Computed properties of BeZrIrAl (P-42m)

This crystal was modelled from MgZrIrAl (F-43m) by replacing Mg by Be, then rearranging the Al and Zr atoms into a pattern of space group P-42m.

VASP relaxed the cell in r2SCAN, with PBE PAW potentials (Be, Al, Zr_sv, Ir), a 450 eV cutoff, Gaussian smearing of 0.1 eV. That geometry also served for r2SCAN-L (VASP). A copy was also relaxed with PBEsol (VASP) and the machine-learned potential PET-OMat-S.

Computing times, on virtual CPUs of a shared Intel Xeon server
Method | k-points | One run
r2SCAN (VASP) | 5×5×5 | 3.5 min on 2 CPUs
PBEsol (VASP) | 5×5×5 | 2.9 min on 1 CPU
r2SCAN-L (VASP) | 5×5×5 | 2.5 min on 2 CPUs
PET-OMat-S | n/a | under 1 s on 1 CPU
One run is the wall time to compute the 16-atom cell from scratch, at fixed geometry with those k-points, plus any analysis of its bands, orbitals and charges, which differs between methods.

A machine-learned potential finds that this structure, once disturbed, distorts and gains at least 22 meV per atom. Optical values are for the mean permittivity over polarisations, from direct transitions, broadened by 0.1 eV or more, and lack excitons, local fields and phonons. They have a k-mesh of their own (8×8×8), which can leave them a few per cent off. Free electrons have Gaussian fillings of 0.2 eV here, and an assumed damping of 0.1 eV. In tests on known metals, the reflectance of orange or red light was typically 5 points off, but up to 30 in coloured ones such as copper and gold. In tests on known crystals, the index and extinction at 193 nm were typically 0.1 off, and at times 0.6. r2SCAN-L is an orbital-free form of r2SCAN, which takes the density's Laplacian in place of the kinetic energy density. The density of states is a broadened average over interpolated bands, and can be 20% or more from the value at the Fermi level itself.

Tetragonal, P-42m (No. 111), with a = 6.340 Å, c = 6.039 Å
Be 4n (0.234, 0.766, 0.205)
Al 1b (1/2, 1/2, 1/2), 2e (0, 1/2, 0), 1a (0, 0, 0)
Zr 1c (0, 0, 1/2), 2f (0, 1/2, 1/2), 1d (1/2, 1/2, 0)
Ir 4n (0.242, 0.242, 0.240)

At 0 K, PET-OMat-S finds it unstable, with imaginary vibration at the zone centre (down to 70i cm⁻¹). In r2SCAN another ordering, of space group F-43m, lies 117 meV/atom lower.

Property | r2SCAN | PBEsol | PET-OMat-S | r2SCAN-L
Formation energy (eV/atom) | −0.583 | −0.512 | −0.527 | n/a
Volume per atom (Å³) | 15.17 | 14.95 | 15.28 | n/a
Reflectance at 589 nm (%) | 48.2 | 50.1 | n/a | 49.8
Refractive index at 589 nm | 4.25 | 4.31 | n/a | 4.16
Extinction coefficient at 193 nm | 2.60 | 2.64 | n/a | 2.57
Density of states within 0.4 eV of E_F (states/eV per atom) | 0.29 | 0.33 | n/a | 0.34

It has no band gap in r2SCAN, and the states at the Fermi level are mainly Ir d and Zr d.